Computed properties of BeInAlSe3S (P1)

This crystal was derived from BeGaAlSe4 (I-4) by replacing Ga by In, then replacing 25% of the Se by S in an ordered pattern.

Method
The geometry is from r2SCAN (our DFT code, 500 eV cutoff). Values from the hybrid HSE06 (VASP) and PBEsol (our DFT code) follow a separate relaxation.

Computing times, on virtual CPUs of a shared AMD EPYC server
Method | k-points | One run
r2SCAN (our DFT code) | 6×6×6 | 3.3 min on 1 CPU
PBEsol (our DFT code) | 6×6×6 | 1.7 min on 1 CPU
r2SCAN+rVV10 (our DFT code) | 6×6×6 | 1.8 min on 1 CPU
mBEEF (VASP) | 6×6×6 | not given
RS-DDH (our DFT code) | 4×4×4 | 82 s on 2 CPUs
HSE06 (VASP) | 3×3×3 | not given
One run is the wall time to compute the 7-atom cell from scratch, at fixed geometry with those k-points, plus any analysis of its bands, orbitals and charges, which differs between methods. One run of RS-DDH (our DFT code) leaves out the run for its permittivity. Semilocal runs correct the energies, forces and stresses of HSE06 (VASP) for a coarse k-mesh, and a single run's time leaves them out.

The formation energy's elemental references include the S8 molecule. The HSE06 k-mesh is coarse, which can put its gap about 0.05 eV off.

Properties
Band gap (eV): r2SCAN gives 2.16, HSE06 gives 2.67, PBEsol gives 1.63
Formation energy (eV/atom): r2SCAN gives −0.932, HSE06 gives −0.896, PBEsol gives −0.750
Volume per atom (Å³): r2SCAN gives 23.44, HSE06 gives 23.38, PBEsol gives 22.83
Mean static permittivity: r2SCAN gives 8.9, PBEsol gives 9.8
Bulk modulus (GPa): PBEsol gives 46

In r2SCAN the gap is direct; the valence edge is mainly Se p.

Stability
At 0 K, r2SCAN finds no imaginary vibration at the zone centre. Its r2SCAN energy of mixing from BeInAlSe4 and BeInAlS4 in the I-4 structure is +4 meV/atom.

Structure
The crystal is triclinic (P1). Its primitive cell in JSON:
{"lattice_angstrom": [[2.7707, -2.7906, 5.254], [-2.835, 2.8308, 5.3093], [-2.7313, -2.7913, -5.2753]], "species": ["Be", "Al", "In", "S", "Se", "Se", "Se"], "fractional": [[0.9897, 0.0058, 0.0025], [0.7493, 0.2472, 0.4898], [0.2555, 0.7535, 0.5065], [0.6702, 0.1326, 0.0318], [0.8482, 0.8837, 0.5131], [0.1188, 0.6383, 0.9678], [0.3684, 0.3389, 0.4885]]}